Relaxed structures: In5P3As2

Films of In5P3As2 with (11-20) faces were cut to different thicknesses. Each has the bulk's composition, and bare surfaces. Indices refer to the conventional cell of the ordered crystal (R3m). On the cubic axes of the simpler crystal in which P and As aren't told apart, (11-20) is of the type {110}. The in-plane lattice was held at the bulk's, and all atoms relaxed.

In5P3As2 (R3m), relaxed in PBEsol (Quantum ESPRESSO):
{"group": "R3m", "cell": {"a": 4.213, "c": 51.611}, "sites": [["As", "3a", 0, 0, 0.3506], ["As", "3a", 0, 0, 0.5498], ["In", "3a", 0, 0, 0.1984], ["In", "3a", 0, 0, 0.4015], ["In", "3a", 0, 0, 0.6008], ["In", "3a", 0, 0, 0.8], ["In", "3a", 0, 0, 0.9992], ["P", "3a", 0, 0, 0.1491], ["P", "3a", 0, 0, 0.7506], ["P", "3a", 0, 0, 0.9499]]}

The (11-20) surface of In5P3As2 (R3m), 4.2 Å film, relaxed in PBEsol (Quantum ESPRESSO):
20
Lattice="17.3747 0.0001 0 -1.0217 7.2256 0 0 0 15.1082" pbc="T T F"
As 11.391 0.18 6.142
As 0.148 6.002 6.142
P 4.254 1.672 6.316
P 14.463 3.088 6.306
P 7.304 4.508 6.311
In 13.66 0.887 7.236
In 16.696 3.776 7.245
In 2.423 6.694 7.232
In 6.487 2.329 7.267
In 9.538 5.186 7.254
In 5.976 5.942 7.842
In 17.207 0.164 7.863
In 10.049 1.573 7.854
In 2.934 3.082 7.876
In 13.149 4.5 7.872
P 7.815 0.896 8.797
P 3.743 5.285 8.792
P 13.952 6.701 8.803
As 0.659 2.389 8.966
As 10.88 3.793 8.966

The (11-20) surface of In5P3As2 (R3m), 6.3 Å film, relaxed in PBEsol (Quantum ESPRESSO):
30
Lattice="17.3747 0.0001 0 -1.0217 7.2256 0 0 0 17.2165" pbc="T T F"
As 11.206 0.403 6.184
As -0.02 6.201 6.184
P 4.122 1.816 6.315
P 14.294 3.252 6.312
P 7.097 4.696 6.316
In 16.696 3.765 6.838
In 9.501 5.201 6.842
In 13.678 0.877 6.888
In 6.51 2.32 6.901
In 2.452 6.674 6.886
P 7.801 0.917 8.608
In 10.364 1.208 8.608
As 0.683 2.375 8.608
In 3.317 2.724 8.608
As 10.869 3.811 8.608
In 13.505 4.157 8.608
P 3.727 5.277 8.608
In 6.282 5.605 8.608
P 13.942 6.707 8.608
In -0.866 7.001 8.608
In 13.678 0.877 10.329
In 6.51 2.32 10.316
In 2.452 6.674 10.331
In 16.696 3.765 10.379
In 9.501 5.201 10.374
P 4.122 1.816 10.902
P 14.294 3.252 10.905
P 7.097 4.696 10.9
As 11.206 0.403 11.032
As -0.02 6.201 11.033

The (11-20) surface of In5P3As2 (R3m), 8.4 Å film, relaxed in PBEsol (Quantum ESPRESSO):
40
Lattice="17.3747 0.0001 0 -1.0217 7.2256 0 0 0 19.3247" pbc="T T F"
As 11.21 0.387 6.117
As 0.013 6.178 6.113
P 4.11 1.814 6.322
P 14.295 3.25 6.313
P 7.114 4.682 6.314
In 13.61 0.924 7.014
In 6.452 2.364 7.047
In 16.661 3.819 6.961
In 9.479 5.249 6.968
In 2.41 6.713 7.025
In 10.263 1.308 8.413
In -0.958 7.106 8.396
In 3.221 2.809 8.495
In 13.437 4.24 8.498
In 6.23 5.679 8.49
P 7.744 0.964 8.687
As 0.617 2.434 8.706
As 10.828 3.863 8.7
P 3.701 5.325 8.685
P 13.896 6.761 8.665
As 11.338 0.25 10.624
P 4.212 1.712 10.64
P 7.233 4.577 10.638
As 0.106 6.047 10.619
P 14.407 3.148 10.66
In 13.948 0.628 10.827
In 6.74 2.066 10.835
In 2.711 6.422 10.83
In -0.447 3.493 10.928
In 9.752 4.921 10.912
In 2.921 3.1 12.3
In 13.099 4.536 12.31
In 5.941 5.977 12.278
In 17.171 0.207 12.363
In 9.99 1.637 12.356
P 7.625 1.069 13.011
P 3.599 5.427 13.003
P 13.784 6.863 13.012
As 0.524 2.565 13.212
As 10.699 4 13.208
